Relaxed structures: Cs2AgYCl6

A uniaxial stress strained Cs2AgYCl6 along [001]. Positive strain is tensile. The atoms and the rest of the lattice relaxed, so that the only stress is the imposed one.

Cs2AgYCl6 (Fm-3m), +1.5% uniaxial strain along [001], relaxed in PBEsol (VASP):
{"group": "I4/mmm", "cell": {"a": 7.438, "c": 10.724}, "sites": [["Ag", "2b", 0, 0, 0.5], ["Cl", "4e", 0, 0, 0.2438], ["Cl", "8h", 0.2476, 0.2476, 0], ["Cs", "4d", 0, 0.5, 0.25], ["Y", "2a", 0, 0, 0]]}

Cs2AgYCl6 (Fm-3m), +3% uniaxial strain along [001], relaxed in PBEsol (VASP):
{"group": "I4/mmm", "cell": {"a": 7.409, "c": 10.883}, "sites": [["Ag", "2b", 0, 0, 0.5], ["Cl", "4e", 0, 0, 0.241], ["Cl", "8h", 0.2485, 0.2485, 0], ["Cs", "4d", 0, 0.5, 0.25], ["Y", "2a", 0, 0, 0]]}

Cs2AgYCl6 (Fm-3m), +4.5% uniaxial strain along [001], relaxed in PBEsol (VASP):
{"group": "I4/mmm", "cell": {"a": 7.385, "c": 11.041}, "sites": [["Ag", "2b", 0, 0, 0.5], ["Cl", "4e", 0, 0, 0.2381], ["Cl", "8h", 0.2492, 0.2492, 0], ["Cs", "4d", 0, 0.5, 0.25], ["Y", "2a", 0, 0, 0]]}

Cs2AgYCl6 (Fm-3m), +4.5% uniaxial strain along [001], other dimensions held, relaxed in PBEsol (VASP):
{"group": "I4/mmm", "cell": {"a": 7.472, "c": 11.041}, "sites": [["Ag", "2b", 0, 0, 0.5], ["Cl", "4e", 0, 0, 0.2384], ["Cl", "8h", 0.248, 0.248, 0], ["Cs", "4d", 0, 0.5, 0.25], ["Y", "2a", 0, 0, 0]]}
